Relaxed structures: HfZrBi

Films of HfZrBi with (110) faces were cut to different thicknesses. Each has the bulk's composition, and bare surfaces. The in-plane lattice was held at the bulk's, and all atoms relaxed.

The (110) surface of HfZrBi (I4mm), 5.3 Å film, relaxed in r2SCAN:
6
Lattice="5.3431 0 0 -2.6715 4.8752 0 0 0 15.6449" pbc="T T F"
Bi 2.672 3.296 5.871
Zr 0 1.84 6.931
Hf 0 4.658 6.964
Zr 2.672 1.84 8.713
Hf 2.672 4.658 8.681
Bi 0 3.296 9.774

The (110) surface of HfZrBi (I4mm), 5.3 Å film, relaxed in PBEsol:
6
Lattice="5.2897 0 0 -2.6449 4.8322 0 0 0 15.6449" pbc="T T F"
Bi 2.645 3.248 5.888
Zr 0 1.824 6.927
Hf 0 4.634 6.96
Zr 2.645 1.824 8.718
Hf 2.645 4.634 8.685
Bi 0 3.248 9.757

The (110) surface of HfZrBi (I4mm), 7.9 Å film, relaxed in r2SCAN:
9
Lattice="5.3431 0 0 -2.6715 4.8752 0 0 0 18.2897" pbc="T T F"
Bi 2.672 3.264 6.142
Zr 0 1.598 6.64
Hf 2.672 0.048 6.672
Zr 2.672 1.755 9.145
Bi 0 3.258 9.145
Hf 2.672 4.796 9.145
Hf 2.672 0.048 11.618
Zr 0 1.598 11.65
Bi 2.672 3.264 12.148

The (110) surface of HfZrBi (I4mm), 7.9 Å film, relaxed in PBEsol:
9
Lattice="5.2897 0 0 -2.6449 4.8322 0 0 0 18.2897" pbc="T T F"
Bi 2.645 3.233 6.175
Hf 2.645 0.049 6.692
Zr 0 1.586 6.663
Zr 2.645 1.735 9.145
Bi 0 3.223 9.145
Hf 2.645 4.76 9.145
Hf 2.645 0.049 11.598
Zr 0 1.586 11.626
Bi 2.645 3.233 12.115

The (110) surface of HfZrBi (I4mm), 13.2 Å film, relaxed in r2SCAN:
15
Lattice="5.3431 0 0 -2.6715 4.8752 0 0 0 23.5795" pbc="T T F"
Bi 2.672 3.263 6.109
Hf 2.672 0.021 6.643
Zr 0 1.615 6.625
Zr 2.672 1.718 9.056
Hf 2.672 4.822 9.06
Bi 0 3.268 9.183
Hf 2.672 0.002 11.79
Zr 0 1.654 11.79
Bi 2.672 3.27 11.79
Bi 0 3.268 14.397
Zr 2.672 1.718 14.523
Hf 2.672 4.822 14.52
Hf 2.672 0.021 16.936
Zr 0 1.615 16.955
Bi 2.672 3.263 17.471

The (110) surface of HfZrBi (I4mm), 13.2 Å film, relaxed in PBEsol:
15
Lattice="5.2897 0 0 -2.6449 4.8322 0 0 0 23.5795" pbc="T T F"
Bi 2.645 3.234 6.166
Hf 2.645 0.02 6.691
Zr 0 1.607 6.678
Zr 2.645 1.694 9.081
Hf 2.645 4.79 9.085
Bi 0 3.235 9.212
Hf 2.645 0.015 11.79
Zr 0 1.629 11.79
Bi 2.645 3.236 11.79
Bi 0 3.235 14.367
Zr 2.645 1.694 14.499
Hf 2.645 4.79 14.494
Hf 2.645 0.02 16.889
Zr 0 1.607 16.901
Bi 2.645 3.234 17.414
